Crystal record: Zr2IrPtCu2Al2 (P-4m2)

The starting structure is a calculated one from the Open Quantum Materials Database.

How was it computed?
The geometry is from r2SCAN (our DFT code, 500 eV cutoff) under symmetry constraints. Single-point runs followed with the hybrid HSE06 (our DFT code). Values from PBEsol (our DFT code) and the machine-learned potential PET-MAD-S 1.6 follow a separate relaxation.

Computing times, on virtual CPUs of a shared AMD EPYC server
Method | k-points | One run
r2SCAN (our DFT code) | 8×8×6 | 96 s on 1 CPU
r2SCAN (VASP) | 8×8×6 | not given
PBEsol (our DFT code) | 8×8×6 | 61 s on 1 CPU
TM (VASP) | 8×8×6 | not given
r2SCAN+SOC (our DFT code) | 8×8×6 | 91 s on 2 CPUs
HISS (our DFT code) | 7×7×5 | 92 s on 4 CPUs
HSE06 (our DFT code) | 7×7×5 | 77 s on 4 CPUs
PET-MAD-S 1.6 | n/a | under 1 s on 1 CPU
One run is the wall time to compute the 8-atom cell from scratch, at fixed geometry with those k-points, plus any analysis of its bands, orbitals and charges, which differs between methods.

HSE06 tends to make a metal's bands too wide and its moments too large, so a GGA is often nearer to measurement. The density of states is a broadened average over interpolated bands, and can be 20% or more from the value at the Fermi level itself.

Where are the atoms?
Tetragonal, P-4m2 (No. 115), with a = 4.470 Å, c = 6.293 Å
Al 2g (1/2, 0, 0.245)
Cu 1b (1/2, 1/2, 0), 1d (0, 0, 1/2)
Zr 2g (0, 1/2, 0.248)
Ir 1a (0, 0, 0)
Pt 1c (1/2, 1/2, 1/2)

What does the calculation predict?
Property | Method and value
Formation energy (eV/atom) | r2SCAN gives −0.755, PBEsol gives −0.693, PET-MAD-S 1.6 gives −0.743
Volume per atom (Å³) | r2SCAN gives 15.72, PBEsol gives 15.48, PET-MAD-S 1.6 gives 15.72
Density of states at E_F (states/eV per atom) | r2SCAN gives 0.53, HSE06 gives 0.46, PBEsol gives 0.56
Highest phonon at Γ (cm⁻¹) | PBEsol gives 296, PET-MAD-S 1.6 gives 292

It has no band gap in r2SCAN. It has none in HISS or HSE06 either.

What is known of its stability?
At 0 K, PET-MAD-S 1.6 finds a vibration that is very soft or unstable.